Relaxed structures: CaSrF4

Films of CaSrF4 with (11-20) faces were cut to different thicknesses. Each has the bulk's composition, and bare surfaces. Indices refer to the conventional cell of the ordered crystal (R-3m). On the cubic axes of the simpler crystal in which Sr and Ca aren't told apart, (11-20) is of the type {110}. The in-plane lattice was held at the bulk's, and all atoms relaxed.

CaSrF4 (R-3m), relaxed in PBE+D3(BJ) (SIESTA):
{"group": "R-3m", "cell": {"a": 4.007, "c": 19.53}, "sites": [["Ca", "3a", 0, 0, 0], ["F", "6c", 0, 0, 0.1207], ["F", "6c", 0, 0, 0.3709], ["Sr", "3b", 0, 0, 0.5]]}

The (11-20) surface of CaSrF4 (R-3m), 4.0 Å film, relaxed in PBE+D3(BJ) (SIESTA):
12
Lattice="6.9078 -0.0024 0 -2.3228 6.5412 0 0 0 14.9833" pbc="T T F"
F 5.772 0.969 6.379
F -1.187 5.57 6.379
F 3.592 2.493 6.536
F 0.993 4.046 6.536
Sr 3.454 -0.001 6.615
Ca -1.161 3.271 6.92
Ca 0 0 8.064
F 2.155 0.775 8.447
Sr 2.292 3.269 8.368
F 2.43 5.764 8.447
F -0.025 2.299 8.604
F 4.61 4.239 8.604

The (11-20) surface of CaSrF4 (R-3m), 5.9 Å film, relaxed in PBEsol (VASP):
18
Lattice="6.8437 0 0 -2.299 6.4743 0 0 0 16.9666" pbc="T T F"
Sr 3.422 0 6.541
F 3.55 2.447 6.465
F 0.995 4.027 6.465
F 5.712 0.912 6.57
F -1.167 5.562 6.57
Ca -1.15 3.237 6.702
Ca 0 0 8.483
F 2.234 0.781 8.483
F -0.045 2.414 8.483
Sr 2.272 3.237 8.483
F 4.589 4.06 8.483
F 2.31 5.693 8.483
Ca -1.15 3.237 10.265
Sr 3.422 0 10.425
F 5.712 0.912 10.396
F -1.167 5.562 10.396
F 3.55 2.447 10.501
F 0.995 4.027 10.501

The (11-20) surface of CaSrF4 (R-3m), 5.9 Å film, relaxed in PBE+D3(BJ) (SIESTA):
18
Lattice="6.9078 -0.0024 0 -2.3228 6.5412 0 0 0 16.9666" pbc="T T F"
F 3.577 2.476 6.432
F 1.008 4.062 6.432
Sr 3.454 -0.001 6.517
F 5.772 0.917 6.538
F -1.187 5.622 6.538
Ca -1.161 3.271 6.68
Ca 0 0 8.483
F 2.257 0.788 8.483
F -0.048 2.438 8.483
Sr 2.292 3.269 8.483
F 4.633 4.101 8.483
F 2.328 5.751 8.483
Ca -1.161 3.271 10.286
Sr 3.454 -0.001 10.449
F 5.772 0.917 10.429
F -1.187 5.622 10.429
F 3.577 2.476 10.535
F 1.008 4.062 10.535

The (11-20) surface of CaSrF4 (R-3m), 7.9 Å film, relaxed in PBEsol (VASP):
24
Lattice="6.8437 0 0 -2.299 6.4743 0 0 0 18.9498" pbc="T T F"
F 3.566 2.455 6.449
F 0.979 4.02 6.449
Sr 3.422 0 6.554
F 5.725 0.928 6.56
F -1.181 5.547 6.56
Ca -1.15 3.237 6.802
Ca 0 0 8.367
Sr 2.272 3.237 8.377
F 2.228 0.787 8.46
F 2.317 5.687 8.46
F -0.048 2.417 8.576
F 4.592 4.057 8.576
F 5.742 0.82 10.374
F -1.197 5.654 10.374
F 3.466 2.45 10.49
F 1.078 4.025 10.49
Sr 3.422 0 10.573
Ca -1.15 3.237 10.583
Ca 0 0 12.148
F -0.031 2.309 12.39
Sr 2.272 3.237 12.396
F 4.576 4.165 12.39
F 2.128 0.783 12.501
F 2.416 5.692 12.501

The (11-20) surface of CaSrF4 (R-3m), 7.9 Å film, relaxed in PBE+D3(BJ) (SIESTA):
24
Lattice="6.9078 -0.0024 0 -2.3228 6.5412 0 0 0 18.9498" pbc="T T F"
F 3.596 2.484 6.408
F 0.989 4.055 6.408
Sr 3.454 -0.001 6.526
F 5.785 0.934 6.523
F -1.2 5.605 6.523
Ca -1.161 3.271 6.78
Ca 0 0 8.354
Sr 2.292 3.269 8.366
F 2.251 0.796 8.453
F 2.334 5.743 8.453
F -0.05 2.441 8.571
F 4.635 4.097 8.571
F 5.796 0.827 10.378
F -1.211 5.712 10.378
F 3.496 2.473 10.497
F 1.089 4.066 10.497
Sr 3.454 -0.001 10.584
Ca -1.161 3.271 10.596
Ca 0 0 12.17
F -0.038 2.334 12.427
Sr 2.292 3.269 12.424
F 4.623 4.205 12.427
F 2.15 0.784 12.542
F 2.435 5.755 12.542
